Crystal record: Ta3NbSn2S12 (P1)

Ta3NbSn2S12 was built from Ta2SnO6 (Cc) by replacing 25% of the Ta by Nb in an ordered pattern, then replacing O by S.

We optimised the atoms and lattice with plane-wave PBEsol in our DFT code. We then ran the hybrid HSE06 (VASP) on the result.

Computing times, on virtual CPUs of a shared AMD EPYC server
Method | k-points | One run
PBEsol (our DFT code) | 4×4×3 | 1.7 min on 1 CPU
r2SCAN (VASP) | 4×4×3 | not given
HSE06 (VASP) | 2×2×2 | not given
One run is the wall time to compute the 18-atom cell from scratch, at fixed geometry with those k-points, plus any analysis of its bands, orbitals and charges, which differs between methods.

The formation energy's elemental references include the S8 molecule.

Triclinic, P1 (No. 1), with a = 6.068 Å, b = 6.537 Å, c = 10.309 Å, α = 89.9°, β = 75.8°, γ = 89.2°
S (0.021, 0.334, 0.8555), (0.199, 0.825, 0.8704), (0.754, 0.702, 0.7212), (0.570, 0.183, 0.7317), (0.136, 0.056, 0.5714), (0.315, 0.554, 0.5694), (0.861, 0.422, 0.4313), (0.685, 0.925, 0.4326), (0.244, 0.778, 0.2822), (0.426, 0.294, 0.2722), (0.983, 0.142, 0.1461), (0.799, 0.651, 0.1315)
Sn (0.789, 0.985, 0.9413), (0.211, 0.489, 0.0644)
Nb (0.907, 0.350, 0.6617)
Ta (0.443, 0.844, 0.6586), (0.086, 0.128, 0.3449), (0.555, 0.634, 0.3436)

At 0 K, the machine-learned potential MACE-MPA-0 finds no imaginary vibration in a supercell of 36 atoms.

Method | Band gap (eV) | Formation energy (eV/atom) | Volume per atom (Å³)
PBEsol | 0.55 | −0.725 | 22.02
HSE06 | 1.16 | n/a | n/a

In PBEsol the gap is indirect; the valence edge is mainly S p; the conduction edge is mainly Ta d and Nb d. The machine-learned potential MACE-MPA-0 disagrees on the volume per atom, giving 23.88 Å³. The hybrid HSE06 in our DFT code has no result, as its relaxation didn't settle in 14 steps. The hybrid HSE12s in our DFT code has no result, as its relaxation didn't settle in 14 steps.